Computed properties of PtB2SiO6 (R-3)

PtB2SiO6 was built from NiB2SiO6 (R-3) by replacing Ni by Pt.

Method
Structure relaxed by r2SCAN in the program VASP. Relaxed separately: the machine-learned potential CHGNet 0.3.0 and GAM (VASP).

Computing times, on virtual CPUs of a shared Intel Xeon server
Method | k-points | One run
r2SCAN (VASP) | 9×9×9 | not given
r2SCAN (GPAW) | 9×9×9 | 8.4 min on 8 CPUs
GAM (VASP) | 9×9×9 | not given
TPSS (VASP) | 9×9×9 | not given
CHGNet 0.3.0 | n/a | under 1 s on 1 CPU
One run is the wall time to compute the 10-atom cell from scratch, at fixed geometry with those k-points, plus any analysis of its bands, orbitals and charges, which differs between methods.

GAM is a nonseparable gradient functional of the Minnesota family, made for molecules, including those with transition metals. The density of states is a broadened average over interpolated bands, and can be 20% or more from the value at the Fermi level itself.

Properties
Method | Formation energy (eV/atom) | Volume per atom (Å³) | Density of states at E_F (states/eV per atom)
r2SCAN | −1.949 | 8.95 | 0.98
CHGNet 0.3.0 | n/a | 9.09 | n/a
GAM | −1.469 | 9.41 | 1.00

It has no band gap in r2SCAN, and the states at the Fermi level are mainly Pt d. The hybrid HSE06 in the program VASP has no result, as it failed a test of convergence.

Stability
At 0 K, CHGNet 0.3.0 finds it unstable against strain.

Structure
The crystal is trigonal (R-3). Its primitive cell in extended XYZ format, in Å:
10
Lattice="2.2949 1.3249 4.9066 -2.2949 1.3249 4.9066 0 -2.6499 4.9066" pbc="T T T"
B 0 0 11.261
B 0 0 3.459
O -0.503 1.368 6.328
O 0.503 -1.368 8.392
O 1.436 -0.249 6.328
O -1.436 0.249 8.392
O -0.934 -1.12 6.328
O 0.934 1.12 8.392
Si 0 0 7.36
Pt 0 0 0